RuRh2Co (Fm-3m)

RuRh2Co was modelled from RuIr2Co (Fm-3m; itself made from RuCoAl2 by substitution) by replacing Ir by Rh.

GPAW relaxed the cell in PBEsol, with GPAW's PBE PAW data sets, plane waves to 650 eV, Gaussian smearing of 0.1 eV. That geometry also served for r2SCAN (VASP). A copy was also relaxed with the machine-learned potential MACE-MPA-0 and PBE (VASP).

Computing times, on virtual CPUs of a shared server
Method | k-points | One run
PBEsol (GPAW) | 10×10×10 | 74 s on 4 CPUs
PBE (VASP) | 10×10×10 | not given
r2SCAN (VASP) | 10×10×10 | not given
MACE-MPA-0 | n/a | under 1 s on 1 CPU
One run is the wall time to compute the 4-atom cell from scratch, at fixed geometry with those k-points, plus any analysis of its bands, orbitals and charges, which differs between methods.

A machine-learned potential finds that this structure, once disturbed, distorts and gains at least 322 meV per atom. The density of states is a broadened average over interpolated bands, and can be 20% or more from the value at the Fermi level itself. The Fermi velocity is from interpolated bands, which at times puts it 10 to 20% too low. Bulk RuRh2Co was computed with parallel spins. At its relaxed geometry under PBEsol, one antiparallel start ends about 20 meV per magnetic atom higher, and no other order was tried.

The crystal is cubic (Fm-3m). Its primitive cell in extended XYZ format, in Å:
4
Lattice="0 2.9857 2.9857 2.9857 0 2.9857 2.9857 2.9857 0" pbc="T T T"
Co 0 0 0
Ru 2.986 2.986 2.986
Rh 1.493 1.493 1.493
Rh 4.479 4.479 4.479

At 0 K, MACE-MPA-0 finds it unstable against strain. In PBEsol it is unstable against its elements.

Property | PBEsol | MACE-MPA-0 | r2SCAN | PBE
Formation energy (eV/atom) | 0.436 | 0.384 | n/a | 0.388
Spin moment per atom (μB) | 0.93 | n/a | 1.38 | 1.03
Volume per atom (Å³) | 13.31 | 13.97 | n/a | 13.74
Density of states at E_F (states/eV per atom) | 1.93 | n/a | 1.17 | 1.83
Mean Fermi velocity (10⁵ m/s) | 2.4 | n/a | 3.6 | 2.5

It has no band gap in PBEsol, and the states at the Fermi level are mainly Rh d, Co d and Ru d.